Cu3Ni2AgIn2 (R3m)

This crystal was modelled from Pd3Au2AgIn2 (R3m; itself made from Pd2AuIn by substitution) by replacing Au by Ni, then replacing Pd by Cu.

How was it computed?
Structure relaxed by r2SCAN in our DFT code. Relaxed separately: the hybrid HSE06 (our DFT code), the machine-learned potential SevenNet-0 and BEEF-vdW (VASP).

Computing times, on virtual CPUs of a shared AMD EPYC server
Method | k-points | One run
r2SCAN (our DFT code) | 11×11×11 | 3.7 min on 1 CPU
r2SCAN (VASP) | 11×11×11 | not given
BEEF-vdW (VASP) | 11×11×11 | not given
r2SCAN+rVV10 (our DFT code) | 11×11×11 | 2.4 min on 1 CPU
HSE06 (our DFT code) | 9×9×9 | 54 s on 16 CPUs
SevenNet-0 | n/a | under 1 s on 1 CPU
PBEsol+DMFT (w2dynamics) | 10×10×10 | not given
One run is the wall time to compute the 8-atom cell from scratch, at fixed geometry with those k-points, plus any analysis of its bands, orbitals and charges, which differs between methods. DMFT's k-points and times are for primitive cells, which can have fewer atoms, and one run covers its bands and all the iterations of its loop.

A machine-learned potential finds that this structure, once disturbed, distorts and gains at least 61 meV per atom. The properties listed below are for a state with no moment on Ni. HSE06 tends to make a metal's bands too wide and its moments too large, so a GGA is often nearer to measurement. BEEF-vdW is a GGA with nonlocal correlation for dispersion forces, fitted with surface chemistry in mind. The density of states is a broadened average over interpolated bands, and can be 20% or more from the value at the Fermi level itself.

Where are the atoms?
Trigonal, R3m (No. 160, hexagonal axes), with a = 4.301 Å, c = 21.207 Å
Cu 3a (0, 0, 0.6263), 3a (0, 0, 0.8734), 3a (0, 0, 0.3770)
Ag 3a (0, 0, 0.1237)
In 3a (0, 0, 0.9957), 3a (0, 0, 0.5057)
Ni 3a (0, 0, 0.2549), 3a (0, 0, 0.7433)

What does the calculation predict?
Formation energy (eV/atom): r2SCAN gives 0.081, HSE06 gives 0.044, SevenNet-0 gives 0.067, BEEF-vdW gives 0.079
Volume per atom (Å³): r2SCAN gives 14.16, HSE06 gives 14.41, SevenNet-0 gives 14.64, BEEF-vdW gives 15.10
Density of states at E_F (states/eV per atom): r2SCAN gives 0.41, HSE06 gives 0.31, BEEF-vdW gives 0.46

It has no band gap in r2SCAN. It has none in HSE06 either. Dynamical mean-field theory (PBEsol+DMFT in w2dynamics; U = 8.5 eV and J = 0.93 eV on Ni d) describes the paramagnet at 600 K. Such results depend on U and J. The paramagnet is a Fermi liquid. It has a mass enhancement of 1.4 and no large unscreened d moment.

What is known of its stability?
At 0 K, SevenNet-0 finds a vibration that is very soft or unstable. In r2SCAN it is unstable against its elements.